Orthorhombic SrCaPt2SiGe5 from first principles

This crystal was modelled from SrPdSi3 (I4mm) by replacing 83.3% of the Si by Ge in an ordered pattern, then replacing Pd by Pt, then replacing 50% of the Sr by Ca in an ordered pattern.

We optimised the atoms and lattice with plane-wave r2SCAN in VASP, keeping the symmetry. For comparison we relaxed it with the machine-learned potential MACE-MPA-0.

Computing times, on virtual CPUs of a shared Intel Xeon server
Method | k-points | One run
r2SCAN (VASP) | 6×6×5 | not given
r2SCAN (GPAW) | 6×6×5 | 2.1 min on 6 CPUs
r2SCAN-L (VASP) | 6×6×5 | not given
LAK (VASP) | 6×6×5 | not given
MACE-MPA-0 | n/a | under 1 s on 1 CPU
One run is the wall time to compute the 10-atom cell from scratch, at fixed geometry with those k-points, plus any analysis of its bands, orbitals and charges, which differs between methods.

The density of states is a broadened average over interpolated bands, and can be 20% or more from the value at the Fermi level itself.

{"space_group": "Amm2 (No. 38)", "abc_angstrom": [6.291, 6.334, 9.949], "angles": [90, 90, 90], "sites": [["Si", "2a", 0, 0, 0.4008], ["Ge", "2b", 0.5, 0, 0.8984], ["Ge", "8f", 0.2418, 0.2446, 0.2556], ["Ca", "2a", 0, 0, 0.9974], ["Sr", "2b", 0.5, 0, 0.5025], ["Pt", "2b", 0.5, 0, 0.144], ["Pt", "2a", 0, 0, 0.6371]]}

At 0 K, MACE-MPA-0 finds no imaginary vibration in a supercell of 80 atoms.

Property | r2SCAN | MACE-MPA-0
Formation energy (eV/atom) | −0.635 | −0.605
Volume per atom (Å³) | 19.82 | 20.37
Bulk modulus (GPa) | n/a | 76
Density of states within 0.4 eV of E_F (states/eV per atom) | 0.31 | n/a

It has no band gap in r2SCAN, and the states at the Fermi level are mainly Ge p and Pt d.